Trigonal BaSnHfZrO6 from first principles

This crystal was built from Pb2HfZrO6 (R3m; itself made from Pb2ZrTiO6 by substitution) by replacing 50% of the Pb by Sr in an ordered pattern, then replacing Pb by Sn, then replacing Sr by Ba.

We optimised the atoms and lattice with plane-wave PBE in Quantum ESPRESSO, keeping the symmetry. We then ran the hybrid HSE06@PBE (GPAW) on the result. For comparison we relaxed it with the machine-learned potential MACE-MPA-0.

Computing times, on virtual CPUs of a shared server
Method | k-points | One run
PBE (Quantum ESPRESSO) | 6×6×6 | 3 min on 6 CPUs
SCAN (VASP) | 6×6×6 | not given
HSE06@PBE (GPAW) | 3×3×3 | not given
MACE-MPA-0 | n/a | under 1 s on 1 CPU
One run is the wall time to compute the 10-atom cell from scratch, at fixed geometry with those k-points, plus any analysis of its bands, orbitals and charges, which differs between methods.

The HSE06@PBE k-mesh misses a band edge, which was reached by a step of 0.10 eV along the PBE bands.

The crystal is trigonal (R3m). Its primitive cell in fractional coordinates:
a, b, c = 5.99, 5.99, 5.99 Å; α, β, γ = 59.51°, 59.51°, 59.51°
O 0.7534 0.248 0.7534
O 0.2547 0.7218 0.2547
O 0.7534 0.7534 0.248
O 0.2547 0.2547 0.7218
O 0.248 0.7534 0.7534
O 0.7218 0.2547 0.2547
Zr 0.0047 0.0047 0.0047
Hf 0.5143 0.5143 0.5143
Ba 0.764 0.764 0.764
Sn 0.2987 0.2987 0.2987

Hf has 6 O at 2.02 to 2.22 Å; Zr has 6 O at 2.12 Å; Sn has 3 O at 2.30 Å.

Band gap (eV): PBE gives 3.11, HSE06@PBE gives 4.41
Formation energy (eV/atom): PBE gives −2.902, MACE-MPA-0 gives −3.040
Volume per atom (Å³): PBE gives 15.03, MACE-MPA-0 gives 15.21
Bulk modulus (GPa): MACE-MPA-0 gives 130

In PBE the gap is indirect; the valence edge is mainly O p and Sn s; the conduction edge is mainly Zr d and Hf d.

At 0 K, MACE-MPA-0 finds no imaginary vibration in a supercell of 80 atoms.